Relaxed structures: VAl3

In VAl3, every V atom was replaced by Nb or Ta. Each began in the structure of VAl3, and the atoms and the lattice relaxed within its symmetry.

TaAl3 (I4/mmm), held on the lattice of VAl3, relaxed in PBEsol (VASP):
{"group": "I4/mmm", "cell": {"a": 3.739, "c": 8.249}, "sites": [["Al", "2b", 0, 0, 0.5], ["Al", "4d", 0, 0.5, 0.25], ["Ta", "2a", 0, 0, 0]]}

TaAl3 (I4/mmm), held on the lattice of VAl3, relaxed in LDA (Quantum ESPRESSO):
{"group": "I4/mmm", "cell": {"a": 3.701, "c": 8.177}, "sites": [["Al", "2b", 0, 0, 0.5], ["Al", "4d", 0, 0.5, 0.25], ["Ta", "2a", 0, 0, 0]]}
